Relaxed structures: NaTmO2

Biaxial strain was applied to NaTmO2 in the (001) plane. Positive strain is tensile. Indices refer to the conventional cell of the ordered crystal (I41/amd). The atoms and the rest of the lattice relaxed, so that the only stress is the imposed one.

NaTmO2 (I41/amd), -3% biaxial strain in the (001) plane, spin-polarized, relaxed in PBE (VASP):
{"group": "I4_1/amd", "origin": 2, "cell": {"a": 4.448, "c": 10.694}, "sites": [["Na", "4b", 0, 0.25, 0.375], ["O", "8e", 0, 0.25, 0.0912], ["Tm", "4a", 0, 0.25, 0.875]]}

NaTmO2 (I41/amd), -1.5% biaxial strain in the (001) plane, spin-polarized, relaxed in PBE (VASP):
{"group": "I4_1/amd", "origin": 2, "cell": {"a": 4.516, "c": 10.478}, "sites": [["Na", "4b", 0, 0.25, 0.375], ["O", "8e", 0, 0.25, 0.0944], ["Tm", "4a", 0, 0.25, 0.875]]}

NaTmO2 (I41/amd), +1.5% biaxial strain in the (001) plane, spin-polarized, relaxed in PBE (VASP):
{"group": "I4_1/amd", "origin": 2, "cell": {"a": 4.654, "c": 10.14}, "sites": [["Na", "4b", 0, 0.25, 0.375], ["O", "8e", 0, 0.25, 0.099], ["Tm", "4a", 0, 0.25, 0.875]]}

NaTmO2 (I41/amd), +3% biaxial strain in the (001) plane, spin-polarized, relaxed in PBE (VASP):
{"group": "I4_1/amd", "origin": 2, "cell": {"a": 4.723, "c": 10.0}, "sites": [["Na", "4b", 0, 0.25, 0.375], ["O", "8e", 0, 0.25, 0.1008], ["Tm", "4a", 0, 0.25, 0.875]]}

NaTmO2 (I41/amd), +3% biaxial strain in the (001) plane, other dimensions held, spin-polarized, relaxed in PBE (VASP):
{"group": "I4_1/amd", "origin": 2, "cell": {"a": 4.723, "c": 10.291}, "sites": [["Na", "4b", 0, 0.25, 0.375], ["O", "8e", 0, 0.25, 0.0967], ["Tm", "4a", 0, 0.25, 0.875]]}
